Computed properties of Mg2Zn4SSe2Te3 (Pm)

Mg2Zn4SSe2Te3 was built from Zn6SSe2Te3 (Pm; itself made from ZnSe by substitution) by replacing 33.3% of the Zn by Mg in an ordered pattern.

Method
r2SCAN: meta-GGA DFT (our DFT code), gave the structure
HSE06: hybrid DFT (VASP), at the r2SCAN geometry
PBEsol: plane-wave DFT (our DFT code), relaxed for itself

Computing times, on virtual CPUs of a shared AMD EPYC server
Method | k-points | One run
r2SCAN (our DFT code) | 4×6×3 | 2.3 min on 1 CPU
PBEsol (our DFT code) | 4×6×3 | 1.8 min on 1 CPU
r2SCAN+D4 (our DFT code) | 4×6×3 | 76 s on 1 CPU
r2SCAN-L (VASP) | 4×6×3 | not given
HSE06 (VASP) | 2×4×2 | not given
PBEsol0 (our DFT code) | 2×4×2 | 76 s on 2 CPUs
One run is the wall time to compute the 12-atom cell from scratch, at fixed geometry with those k-points, plus any analysis of its bands, orbitals and charges, which differs between methods.

Spin-orbit coupling is left out of the properties listed below, though the crystal holds Te. The formation energy's elemental references include the S8 molecule.

Properties
Band gap (eV): r2SCAN gives 1.60, HSE06 gives 2.05, PBEsol gives 1.05
Formation energy (eV/atom): r2SCAN gives −0.870, PBEsol gives −0.679
Volume per atom (Å³): r2SCAN gives 26.33, PBEsol gives 25.87
Mean static permittivity: r2SCAN gives 9.3
Bulk modulus (GPa): PBEsol gives 51

In r2SCAN the gap is direct; the valence edge is mainly Te p. The hybrid PBEsol0 in our DFT code disagrees on the band gap, giving 2.61 eV.

Stability
At 0 K, r2SCAN finds no imaginary vibration at the zone centre. Its r2SCAN energy of mixing from Zn6SSe2Te3 and Mg6SSe2Te3 in the Pm structure is +17 meV/atom.

Structure
The crystal is monoclinic (Pm). Its primitive cell in extended XYZ format, in Å:
12
Lattice="7.3064 0 -0.0013 0 4.2019 0 -0.0017 0 10.2936" pbc="T T T"
S 1.257 2.101 9.446
Zn 0.173 0 10.114
Zn 3.453 2.101 0.09
Zn 4.761 0 6.891
Zn 2.51 0 3.491
Mg 5.94 2.101 3.321
Mg 1.4 2.101 6.979
Se 2.493 0 5.968
Se 3.512 2.101 2.58
Te 4.825 0 9.52
Te 6.076 2.101 6.071
Te 0.12 0 2.431